Relaxed structures: InSnSe3

Sheets with different numbers of (0001) layers were taken from layered InSnSe3, stacked as in the bulk. Indices refer to the conventional cell of the ordered crystal (P-31m). Each sheet stands free in vacuum, and its atoms and in-plane lattice relaxed.

InSnSe3 (P-31m), relaxed in rVV10 (our DFT code):
{"group": "P-31m", "cell": {"a": 6.937, "c": 6.928}, "sites": [["In", "2c", "1/3", "2/3", 0], ["Se", "6k", 0, 0.3694, 0.2673], ["Sn", "2e", 0, 0, 0.199]]}

InSnSe3 (P-31m), relaxed in r2SCAN+rVV10 (our DFT code):
{"group": "P-31m", "cell": {"a": 6.791, "c": 6.956}, "sites": [["In", "2c", "1/3", "2/3", 0], ["Se", "6k", 0, 0.3691, 0.2595], ["Sn", "2e", 0, 0, 0.1935]]}

A sheet of InSnSe3 (P-31m), 1 layer, relaxed in HSE06+D3 (VASP):
10
Lattice="6.7802 0 0 -3.3901 5.8718 0 0 0 16.7042" pbc="T T F"
Se 4.278 0 6.553
Se 1.251 2.167 6.553
Se -2.139 3.705 6.553
Sn 0 0 7.009
In 3.39 1.957 8.352
In 0 3.915 8.352
Sn 0 0 9.696
Se 2.502 0 10.151
Se -1.251 2.167 10.151
Se 2.139 3.705 10.151

A sheet of InSnSe3 (P-31m), 1 layer, relaxed in rVV10 (our DFT code):
10
Lattice="6.9169 0 0 -3.4584 5.9902 0 0 0 16.7042" pbc="T T F"
Se 4.352 0 6.502
Se 1.282 2.221 6.502
Se -2.176 3.769 6.502
Sn 0 0 6.971
In 3.458 1.997 8.352
In 0 3.993 8.352
Sn 0 0 9.733
Se 2.564 0 10.202
Se -1.282 2.221 10.202
Se 2.176 3.769 10.202

A sheet of InSnSe3 (P-31m), 1 layer, relaxed in r2SCAN+D3(BJ) (our DFT code):
10
Lattice="6.7938 0 0 -3.3969 5.8836 0 0 0 16.7042" pbc="T T F"
Se 4.283 0 6.549
Se 1.255 2.174 6.549
Se -2.142 3.71 6.549
Sn 0 0 7.004
In 3.397 1.961 8.352
In 0 3.922 8.352
Sn 0 0 9.7
Se 2.51 0 10.155
Se -1.255 2.174 10.155
Se 2.142 3.71 10.155

A sheet of InSnSe3 (P-31m), 1 layer, relaxed in r2SCAN+rVV10 (our DFT code):
10
Lattice="6.786 0 0 -3.393 5.8769 0 0 0 16.7042" pbc="T T F"
Se 4.276 0 6.549
Se 1.255 2.174 6.549
Se -2.138 3.703 6.549
Sn 0 0 7.005
In 3.393 1.959 8.352
In 0 3.918 8.352
Sn 0 0 9.7
Se 2.51 0 10.155
Se -1.255 2.174 10.155
Se 2.138 3.703 10.155

A sheet of InSnSe3 (P-31m), 2 layers, relaxed in HSE06+D3 (VASP):
20
Lattice="6.7762 0 0 -3.3881 5.8684 0 0 0 23.6362" pbc="T T F"
Se 4.272 0 6.444
Se 1.252 2.169 6.444
Se -2.136 3.7 6.444
Sn 0 0 6.882
In 3.388 1.956 8.25
In 0 3.912 8.25
Sn 0 0 9.567
Se 2.495 0 10.044
Se -1.248 2.161 10.044
Se 2.14 3.707 10.044
Se 4.281 0 13.592
Se 1.248 2.161 13.592
Se -2.14 3.707 13.592
Sn 0 0 14.07
In 3.388 1.956 15.386
In 0 3.912 15.386
Sn 0 0 16.754
Se 2.504 0 17.192
Se -1.252 2.169 17.192
Se 2.136 3.7 17.192

A sheet of InSnSe3 (P-31m), 2 layers, relaxed in rVV10 (our DFT code):
20
Lattice="6.9248 0 0 -3.4624 5.9971 0 0 0 23.6362" pbc="T T F"
Se 4.352 0 6.5
Se 1.287 2.229 6.5
Se -2.176 3.769 6.5
Sn 0 0 6.933
In 3.462 1.999 8.358
In 0 3.998 8.358
Sn 0 0 9.692
Se 2.553 0 10.202
Se -1.276 2.211 10.202
Se 2.186 3.786 10.202
Se 4.372 0 13.434
Se 1.276 2.211 13.434
Se -2.186 3.786 13.434
Sn 0 0 13.944
In 3.462 1.999 15.278
In 0 3.998 15.278
Sn 0 0 16.703
Se 2.573 0 17.136
Se -1.287 2.229 17.136
Se 2.176 3.769 17.136

A sheet of InSnSe3 (P-31m), 2 layers, relaxed in r2SCAN+D3(BJ) (our DFT code):
20
Lattice="6.7922 0 0 -3.3961 5.8822 0 0 0 23.6362" pbc="T T F"
Se 4.279 0 6.528
Se 1.257 2.176 6.528
Se -2.14 3.706 6.528
Sn 0 0 6.967
In 3.396 1.961 8.336
In 0 3.921 8.336
Sn 0 0 9.662
Se 2.503 0 10.136
Se -1.251 2.167 10.136
Se 2.145 3.715 10.136
Se 4.29 0 13.5
Se 1.251 2.167 13.5
Se -2.145 3.715 13.5
Sn 0 0 13.975
In 3.396 1.961 15.301
In 0 3.921 15.301
Sn 0 0 16.669
Se 2.513 0 17.108
Se -1.257 2.176 17.108
Se 2.14 3.706 17.108

A sheet of InSnSe3 (P-31m), 2 layers, relaxed in r2SCAN+rVV10 (our DFT code):
20
Lattice="6.7883 0 0 -3.3941 5.8788 0 0 0 23.6362" pbc="T T F"
Se 4.275 0 6.531
Se 1.256 2.176 6.531
Se -2.138 3.702 6.531
Sn 0 0 6.973
In 3.394 1.96 8.336
In 0 3.919 8.336
Sn 0 0 9.667
Se 2.504 0 10.139
Se -1.252 2.168 10.139
Se 2.142 3.711 10.139
Se 4.285 0 13.497
Se 1.252 2.168 13.497
Se -2.142 3.711 13.497
Sn 0 0 13.969
In 3.394 1.96 15.3
In 0 3.919 15.3
Sn 0 0 16.663
Se 2.513 0 17.106
Se -1.256 2.176 17.106
Se 2.138 3.702 17.106
